Relaxed structures: CoNiCu2

In CoNiCu2, every Cu atom was replaced by Pd, Ag or Pt. Each began in the structure of CoNiCu2, and the atoms and the lattice relaxed within its symmetry.

CoNiCu2 (P-6m2), spin-polarized, relaxed in PBEsol (our DFT code):
{"group": "P-6m2", "cell": {"a": 2.463, "c": 16.519}, "sites": [["Co", "2i", "2/3", "1/3", 0.1259], ["Cu", "1a", 0, 0, 0], ["Cu", "1b", 0, 0, 0.5], ["Cu", "2g", 0, 0, 0.2517], ["Ni", "2i", "2/3", "1/3", 0.3759]]}

CoNiCu2 (P-6m2), spin-polarized, relaxed in SOGGA (VASP):
{"group": "P-6m2", "cell": {"a": 2.456, "c": 16.46}, "sites": [["Co", "2i", "2/3", "1/3", 0.1259], ["Cu", "1a", 0, 0, 0], ["Cu", "1b", 0, 0, 0.5], ["Cu", "2g", 0, 0, 0.2516], ["Ni", "2i", "2/3", "1/3", 0.3758]]}

CoNiCu2 (P-6m2), spin-polarized, relaxed in HSE06 (our DFT code) (doubtful):
{"group": "P-6m2", "cell": {"a": 2.509, "c": 17.248}, "sites": [["Co", "2i", "2/3", "1/3", 0.1263], ["Cu", "1a", 0, 0, 0], ["Cu", "1b", 0, 0, 0.5], ["Cu", "2g", 0, 0, 0.2516], ["Ni", "2i", "2/3", "1/3", 0.3753]]}

CoNiPd2 (P-6m2), spin-polarized, relaxed in PBEsol (our DFT code):
{"group": "P-6m2", "cell": {"a": 2.655, "c": 16.737}, "sites": [["Co", "2i", "2/3", "1/3", 0.1253], ["Ni", "2i", "2/3", "1/3", 0.3752], ["Pd", "1a", 0, 0, 0], ["Pd", "1b", 0, 0, 0.5], ["Pd", "2g", 0, 0, 0.2493]]}

CoNiPd2 (P-6m2), spin-polarized, relaxed in SOGGA (VASP):
{"group": "P-6m2", "cell": {"a": 2.643, "c": 16.686}, "sites": [["Co", "2i", "2/3", "1/3", 0.1252], ["Ni", "2i", "2/3", "1/3", 0.3751], ["Pd", "1a", 0, 0, 0], ["Pd", "1b", 0, 0, 0.5], ["Pd", "2g", 0, 0, 0.2492]]}

CoNiPd2 (P-6m2), spin-polarized, relaxed in HSE06 (our DFT code):
{"group": "P-6m2", "cell": {"a": 2.77, "c": 16.874}, "sites": [["Co", "2i", "2/3", "1/3", 0.1246], ["Ni", "2i", "2/3", "1/3", 0.3761], ["Pd", "1a", 0, 0, 0], ["Pd", "1b", 0, 0, 0.5], ["Pd", "2g", 0, 0, 0.2495]]}

CoNiAg2 (P-6m2), spin-polarized, relaxed in SOGGA (VASP):
{"group": "P-6m2", "cell": {"a": 2.665, "c": 17.588}, "sites": [["Ag", "1a", 0, 0, 0], ["Ag", "1b", 0, 0, 0.5], ["Ag", "2g", 0, 0, 0.2524], ["Co", "2i", "2/3", "1/3", 0.1263], ["Ni", "2i", "2/3", "1/3", 0.3762]]}

CoNiPt2 (P-6m2), spin-polarized, relaxed in SOGGA (VASP):
{"group": "P-6m2", "cell": {"a": 2.671, "c": 16.731}, "sites": [["Co", "2i", "2/3", "1/3", 0.1253], ["Ni", "2i", "2/3", "1/3", 0.3752], ["Pt", "1a", 0, 0, 0], ["Pt", "1b", 0, 0, 0.5], ["Pt", "2g", 0, 0, 0.2493]]}

CoNiPt2 (P-6m2), spin-polarized, relaxed in HSE06 (our DFT code):
{"group": "P-6m2", "cell": {"a": 2.749, "c": 17.122}, "sites": [["Co", "2i", "2/3", "1/3", 0.1258], ["Ni", "2i", "2/3", "1/3", 0.3771], ["Pt", "1a", 0, 0, 0], ["Pt", "1b", 0, 0, 0.5], ["Pt", "2g", 0, 0, 0.2505]]}

CoNiPt2 (P-6m2), held on the lattice of CoNiCu2, spin-polarized, relaxed in PBEsol (our DFT code):
{"group": "P-6m2", "cell": {"a": 2.463, "c": 16.519}, "sites": [["Co", "2i", "2/3", "1/3", 0.1248], ["Ni", "2i", "2/3", "1/3", 0.3747], ["Pt", "1a", 0, 0, 0], ["Pt", "1b", 0, 0, 0.5], ["Pt", "2g", 0, 0, 0.2493]]}

CoNiPt2 (P-6m2), held on the lattice of CoNiCu2, spin-polarized, relaxed in SOGGA (VASP):
{"group": "P-6m2", "cell": {"a": 2.456, "c": 16.46}, "sites": [["Co", "2i", "2/3", "1/3", 0.1248], ["Ni", "2i", "2/3", "1/3", 0.3747], ["Pt", "1a", 0, 0, 0], ["Pt", "1b", 0, 0, 0.5], ["Pt", "2g", 0, 0, 0.2492]]}

CoNiPt2 (P-6m2), held on the lattice of CoNiCu2, spin-polarized, relaxed in HSE06 (our DFT code):
{"group": "P-6m2", "cell": {"a": 2.509, "c": 17.247}, "sites": [["Co", "2i", "2/3", "1/3", 0.1264], ["Ni", "2i", "2/3", "1/3", 0.3749], ["Pt", "1a", 0, 0, 0], ["Pt", "1b", 0, 0, 0.5], ["Pt", "2g", 0, 0, 0.2508]]}
